Relaxed structures: FePd3

One point defect at a time was put into FePd3: Fe vacancy; Pd-on-Fe antisite; Pd vacancy (site 1 of 2). The perfect cell has 32 atoms. Its lattice was held, and the atoms relaxed.

A neutral Fe vacancy in FePd3 (I4/mmm), 32-atom cell, spin-polarized, relaxed in PBEsol:
{"group": "I4/mmm", "cell": {"a": 7.667, "c": 15.235}, "sites": [["Fe", "2b", 0, 0, 0.5], ["Fe", "4c", 0, 0.5, 0], ["Fe", "8f", 0.25, 0.25, 0.25], ["Pd", "4d", 0, 0.5, 0.25], ["Pd", "4e", 0, 0, 0.2494], ["Pd", "8h", 0.2496, 0.2496, 0.5], ["Pd", "16n", 0, 0.249, 0.1247], ["Pd", "16n", 0, 0.2503, 0.3747]]}

A neutral Pd-on-Fe antisite in FePd3 (I4/mmm), 32-atom cell, spin-polarized, relaxed in PBEsol:
{"group": "I4/mmm", "cell": {"a": 7.667, "c": 15.235}, "sites": [["Fe", "2b", 0, 0, 0.5], ["Fe", "4c", 0, 0.5, 0], ["Fe", "8f", 0.25, 0.25, 0.25], ["Pd", "2a", 0, 0, 0], ["Pd", "4d", 0, 0.5, 0.25], ["Pd", "4e", 0, 0, 0.2495], ["Pd", "8h", 0.246, 0.246, 0.5], ["Pd", "16n", 0, 0.2495, 0.3741], ["Pd", "16n", 0, 0.252, 0.1261]]}

A neutral Pd vacancy (site 1 of 2) in FePd3 (I4/mmm), 32-atom cell, spin-polarized, relaxed in PBEsol:
{"group": "I4/mmm", "cell": {"a": 7.667, "c": 15.235}, "sites": [["Fe", "4d", 0, 0.5, 0.25], ["Fe", "4e", 0, 0, 0.2519], ["Fe", "8h", 0.2495, 0.2495, 0.5], ["Pd", "2a", 0, 0, 0], ["Pd", "4c", 0, 0.5, 0], ["Pd", "8f", 0.25, 0.25, 0.25], ["Pd", "16n", 0, 0.2457, 0.3788], ["Pd", "16n", 0, 0.251, 0.1253]]}
